Relaxed structures: Zn2SSe

One point defect at a time was put into Zn2SSe: Se vacancy (site 1 of 2); Cu interstitial. The perfect cell has 32 atoms. Its lattice was held, and the atoms relaxed.

A neutral Se vacancy (site 1 of 2) in Zn2SSe (Pmc21), 32-atom cell, relaxed in r2SCAN:
31
Lattice="7.8049 0 0 3.9024 -6.7689 0 -3.9024 0 -12.7904" pbc="T T T"
Zn 1.951 -3.443 -12.728
Zn -1.951 -2.751 -12.628
Se 3.981 -6.689 -10.583
Se 7.726 -6.689 -10.583
S 1.951 -3.357 -10.372
S 5.854 -3.326 -10.406
Zn -1.951 -1.048 -9.758
Zn 0.013 -4.437 -9.581
Zn 3.889 -4.437 -9.581
Zn 1.951 -1.142 -9.577
Se 5.854 -1.135 -7.294
S 3.901 -4.504 -7.194
S 7.807 -4.504 -7.194
Se 1.951 -1.19 -7.116
Zn 3.876 -6.709 -6.393
Zn 7.831 -6.709 -6.393
Zn 5.854 -3.439 -6.381
Zn 1.951 -3.525 -6.236
S 5.854 -3.429 -4.025
Se -0.042 -0.072 -3.932
Se 3.944 -0.072 -3.932
S 1.951 -3.631 -3.834
Zn 5.854 -5.624 -3.208
Zn 3.86 -2.424 -3.202
Zn 7.848 -2.424 -3.202
Zn 9.756 -5.879 -2.619
Se 5.854 -5.718 -0.784
S 3.966 -2.273 -0.814
S 7.742 -2.273 -0.814
Zn 8.276 -6.686 -0.345
Zn 11.236 -6.686 -0.345

A neutral Se vacancy (site 1 of 2) in Zn2SSe (Pmc21), 32-atom cell, relaxed in PBEsol:
31
Lattice="7.7627 0 0 3.8814 -6.7283 0 -3.8814 0 -12.7078" pbc="T T T"
Zn 1.941 -3.421 -12.645
Zn -1.941 -2.736 -12.548
Se 3.964 -6.647 -10.526
Se 7.68 -6.647 -10.526
S 1.941 -3.335 -10.303
S 5.822 -3.311 -10.334
Zn -1.941 -1.041 -9.712
Zn 0.014 -4.41 -9.519
Zn 3.867 -4.41 -9.519
Zn 1.941 -1.134 -9.511
Se 5.822 -1.128 -7.256
S 3.879 -4.475 -7.147
S 7.765 -4.475 -7.147
Se 1.941 -1.185 -7.06
Zn 3.852 -6.666 -6.351
Zn 7.792 -6.666 -6.351
Zn 5.822 -3.418 -6.341
Zn 1.941 -3.51 -6.19
S 5.822 -3.407 -3.999
Se -0.045 -0.071 -3.901
Se 3.927 -0.071 -3.901
S 1.941 -3.622 -3.802
Zn 5.822 -5.589 -3.185
Zn 3.838 -2.414 -3.179
Zn 7.806 -2.414 -3.179
Zn 9.703 -5.839 -2.59
Se 5.822 -5.692 -0.769
S 3.95 -2.255 -0.81
S 7.694 -2.255 -0.81
Zn 8.238 -6.643 -0.354
Zn 11.169 -6.643 -0.354

A neutral Se vacancy (site 1 of 2) in Zn2SSe (Pmc21), 32-atom cell, relaxed in r2SCAN+D4:
31
Lattice="7.7808 0 0 3.8904 -6.7443 0 -3.8904 0 -12.741" pbc="T T T"
Zn 1.945 -3.432 -12.679
Zn -1.945 -2.746 -12.585
Se 3.971 -6.665 -10.546
Se 7.7 -6.665 -10.546
S 5.836 -3.319 -10.368
S 1.945 -3.345 -10.331
Zn -1.945 -1.045 -9.729
Zn 0.013 -4.421 -9.543
Zn 3.877 -4.421 -9.543
Zn 1.945 -1.138 -9.537
Se 5.836 -1.131 -7.272
S 3.888 -4.487 -7.166
S 7.783 -4.487 -7.166
Se 1.945 -1.187 -7.083
Zn 3.863 -6.684 -6.368
Zn 7.809 -6.684 -6.368
Zn 5.836 -3.426 -6.358
Zn 1.945 -3.516 -6.208
S 5.836 -3.416 -4.011
Se -0.046 -0.07 -3.914
Se 3.936 -0.07 -3.914
S 1.945 -3.622 -3.813
Zn 5.836 -5.605 -3.198
Zn 3.849 -2.416 -3.189
Zn 7.822 -2.416 -3.189
Zn 9.726 -5.849 -2.597
Se 5.836 -5.702 -0.778
S 3.956 -2.263 -0.811
S 7.715 -2.263 -0.811
Zn 8.257 -6.655 -0.346
Zn 11.195 -6.655 -0.346

A neutral Cu interstitial in Zn2SSe (Pmc21), 32-atom cell, relaxed in r2SCAN:
33
Lattice="7.8049 0 0 3.9024 -6.7689 0 -3.9024 0 -12.7904" pbc="T T T"
Zn -1.937 -3.274 -12.727
Zn 1.97 -3.307 -12.677
Cu 6.179 -5.38 -11.19
Se 4.022 -6.685 -10.364
S 1.964 -3.387 -10.336
S 5.847 -3.244 -10.319
Se 4.068 -0.076 -10.337
Zn 2.049 -1.206 -9.564
Zn 0.023 -4.446 -9.511
Zn 3.925 -4.349 -9.475
Zn -1.765 -1.133 -9.404
S 7.853 -4.447 -7.151
Se 2.016 -1.118 -7.158
S 3.961 -4.431 -7.128
Se 5.945 -1.093 -7.022
Zn 4.011 -6.63 -6.366
Zn 7.848 -6.648 -6.395
Zn 1.996 -3.407 -6.308
Zn 5.916 -3.421 -6.282
Se 7.826 -6.759 -3.968
S 1.99 -3.329 -3.965
Se 3.981 -6.753 -3.947
S 5.895 -3.349 -3.937
Zn 9.8 -5.545 -3.324
Zn 5.907 -5.527 -3.151
Zn 3.946 -2.303 -3.127
Zn 7.838 -2.304 -3.127
Se 9.763 -5.628 -0.856
S 3.927 -2.286 -0.755
S 7.815 -2.285 -0.761
Se 5.871 -5.596 -0.733
Zn 3.904 -0.082 -0.032
Zn 7.839 -0.084 -0.018

A neutral Cu interstitial in Zn2SSe (Pmc21), 32-atom cell, relaxed in PBEsol:
33
Lattice="7.7627 0 0 3.8814 -6.7283 0 -3.8814 0 -12.7078" pbc="T T T"
Zn -1.918 -3.264 -12.644
Zn 1.97 -3.279 -12.597
Cu 6.072 -5.405 -11.086
Se 3.967 -6.657 -10.296
S 1.961 -3.357 -10.272
S 5.833 -3.24 -10.261
Se 4.059 -0.06 -10.271
Zn 0.029 -4.415 -9.459
Zn 2.037 -1.18 -9.52
Zn 3.911 -4.329 -9.427
Zn -1.771 -1.155 -9.31
S 3.942 -4.397 -7.091
S 7.812 -4.411 -7.11
Se 2.005 -1.107 -7.123
Se 5.909 -1.083 -6.947
Zn 7.796 -6.596 -6.355
Zn 3.996 -6.579 -6.329
Zn 1.988 -3.383 -6.273
Zn 5.885 -3.406 -6.238
Se 3.966 -6.714 -3.922
Se 7.781 -6.72 -3.94
S 1.983 -3.303 -3.944
S 5.867 -3.327 -3.911
Zn 9.75 -5.51 -3.316
Zn 5.877 -5.489 -3.126
Zn 3.928 -2.293 -3.105
Zn 7.799 -2.292 -3.104
Se 9.717 -5.588 -0.856
S 3.912 -2.275 -0.75
S 7.783 -2.269 -0.754
Se 5.843 -5.557 -0.724
Zn 3.89 -0.08 -0.036
Zn 7.795 -0.077 -0.018

A neutral Cu interstitial in Zn2SSe (Pmc21), 32-atom cell, relaxed in r2SCAN+D4:
33
Lattice="7.7808 0 0 3.8904 -6.7443 0 -3.8904 0 -12.741" pbc="T T T"
Zn -1.93 -3.266 -12.677
Zn 1.966 -3.292 -12.629
Cu 6.142 -5.376 -11.138
Se 4.002 -6.665 -10.323
S 1.96 -3.374 -10.298
S 5.835 -3.228 -10.281
Se 4.064 -0.075 -10.294
Zn 0.022 -4.428 -9.481
Zn 2.045 -1.199 -9.533
Zn 3.918 -4.333 -9.445
Zn -1.758 -1.135 -9.353
S 3.949 -4.411 -7.105
S 7.827 -4.427 -7.129
Se 2.008 -1.113 -7.134
Se 5.924 -1.085 -6.981
Zn 7.818 -6.618 -6.372
Zn 4.001 -6.601 -6.342
Zn 1.989 -3.395 -6.287
Zn 5.898 -3.409 -6.258
Se 7.8 -6.736 -3.952
S 1.984 -3.316 -3.952
Se 3.972 -6.729 -3.931
S 5.878 -3.336 -3.922
Zn 9.771 -5.527 -3.315
Zn 5.89 -5.505 -3.136
Zn 3.934 -2.297 -3.115
Zn 7.815 -2.297 -3.114
Se 9.733 -5.607 -0.857
S 3.915 -2.28 -0.752
S 7.792 -2.277 -0.757
Se 5.853 -5.575 -0.727
Zn 3.893 -0.083 -0.032
Zn 7.813 -0.083 -0.016
